Relaxed structures: PbS

Films of PbS with (001) faces were cut to different thicknesses. Each has the bulk's composition, and bare surfaces. The in-plane lattice was held at the bulk's, and all atoms relaxed.

The (001) surface of PbS (Fm-3m), 5.9 Å film, relaxed in LDA (Quantum ESPRESSO):
4
Lattice="4.1296 0 0 0 4.1296 0 0 0 15.9255" pbc="T T F"
Pb 1.549 1.549 6.563
S 3.613 3.613 6.722
S 1.549 1.549 9.204
Pb 3.613 3.613 9.363
